Crystal record: FeCo3Ni3 (R3m)

FeCo3Ni3 was built from RuCo3Ni3 (R3m; itself made from Ni by substitution) by replacing Ru by Fe.

Method
Our DFT code relaxed the cell in r2SCAN, with our DFT code's soft PAW datasets, plane waves to 500 eV, Gaussian smearing of 0.1 eV. A copy was also relaxed with PBEsol (our DFT code) and the machine-learned potential SevenNet-0.

Computing times, on virtual CPUs of a shared AMD EPYC server
Method | k-points | One run
r2SCAN (our DFT code) | 17×17×17 | 2.4 min on 12 CPUs
r2SCAN (VASP) | 17×17×17 | not given
PBEsol (our DFT code) | 17×17×17 | 2.7 min on 4 CPUs
SevenNet-0 | n/a | under 1 s on 1 CPU
One run is the wall time to compute the 7-atom cell from scratch, at fixed geometry with those k-points, plus any analysis of its bands, orbitals and charges, which differs between methods.

r2SCAN tends to overstate a metal's moments. The density of states is a broadened average over interpolated bands, and can be 20% or more from the value at the Fermi level itself. Bulk FeCo3Ni3 was computed with parallel spins. At its relaxed geometry under PBEsol, the lower of two antiparallel starts ends about 20 meV per magnetic atom higher, and no other order was tried. That test may not hold for r2SCAN, which finds much larger moments.

Structure
data_FeCo3Ni3
_symmetry_space_group_name_H-M 'R3m'
_symmetry_Int_Tables_number 160
_cell_length_a 2.473
_cell_length_b 2.473
_cell_length_c 42.819
_cell_angle_alpha 90
_cell_angle_beta 90
_cell_angle_gamma 120
loop_
_atom_site_label
_atom_site_fract_x
_atom_site_fract_y
_atom_site_fract_z
Co1 0 0 0.0016
Co2 0 0 0.5698
Co3 0 0 0.8565
Ni1 0 0 0.1426
Ni2 0 0 0.4289
Ni3 0 0 0.7151
Fe1 0 0 0.2855

Properties
Property | r2SCAN | PBEsol | SevenNet-0
Formation energy (eV/atom) | 0.005 | 0.023 | 0.069
Spin moment per atom (μB) | 1.47 | 1.30 | n/a
Volume per atom (Å³) | 10.80 | 10.50 | 10.54
Bulk modulus (GPa) | n/a | n/a | 68
Density of states at E_F (states/eV per atom) | 0.91 | 1.22 | n/a

It has no band gap in r2SCAN, and the states at the Fermi level are mainly Ni d and Co d.

Stability
At 0 K, SevenNet-0 finds no imaginary vibration at the zone centre.